Computed properties of Ir2Pd2CoNi3Si4 (Amm2)

This crystal was modelled from IrPdNi2Si2 (P4mm) by replacing 25% of the Ni by Co in an ordered pattern, then rearranging the Co and Ni atoms into a pattern of space group Ama2.

r2SCAN: meta-GGA DFT (our DFT code), gave the structure
HSE06: hybrid DFT (our DFT code), at the r2SCAN geometry
PBEsol: plane-wave DFT (our DFT code), relaxed for itself
SevenNet-0: machine-learned potential, relaxed for itself

Computing times, on virtual CPUs of a shared AMD EPYC server
Method | k-points | One run
r2SCAN (our DFT code) | 5×6×6 | 3.5 min on 2 CPUs
r2SCAN (VASP) | 5×6×6 | not given
PBEsol (our DFT code) | 5×6×6 | 2.1 min on 2 CPUs
r2SCAN (our DFT code, second run) | 5×6×6 | 2 min on 2 CPUs
HSE06 (our DFT code) | 5×6×6 | 95 s on 16 CPUs
SevenNet-0 | n/a | under 1 s on 1 CPU
One run is the wall time to compute the 24-atom cell from scratch, at fixed geometry with those k-points, plus any analysis of its bands, orbitals and charges, which differs between methods.

The properties listed below are for a state with no moment on Co or Ni. HSE06 tends to make a metal's bands too wide and its moments too large, so a GGA is often nearer to measurement. The density of states is a broadened average over interpolated bands, and can be 20% or more from the value at the Fermi level itself.

The crystal is orthorhombic, Amm2 (No. 38), with a = 3.509 Å, b = 6.993 Å, c = 12.057 Å. Its sites are Si 4d (0, 0.253, 0.1268), 2b (1/2, 0, 0.3739), 2b (1/2, 0, 0.8720); Ni 4e (1/2, 0.248, 0.2500), 2a (0, 0, 0.2481); Co 2a (0, 0, 0.7524); Pd 2b (1/2, 0, 0.5702), 2b (1/2, 0, 0.0669); Ir 4d (0, 0.242, 0.4298).

Property | Method and value
Formation energy (eV/atom) | r2SCAN gives −0.543, PBEsol gives −0.617, SevenNet-0 gives −0.622
Volume per atom (Å³) | r2SCAN gives 12.33, PBEsol gives 12.23, SevenNet-0 gives 12.59
Bulk modulus (GPa) | SevenNet-0 gives 234
Density of states within 0.4 eV of E_F (states/eV per atom) | r2SCAN gives 0.50, HSE06 gives 0.34, PBEsol gives 0.55

It has no band gap in r2SCAN, and the states at the Fermi level are mainly Ni d, Co d and Ir d. It has none in HSE06 either.

At 0 K, SevenNet-0 finds no imaginary vibration at the zone centre. In r2SCAN another ordering, of space group Fmm2, lies 4 meV/atom lower.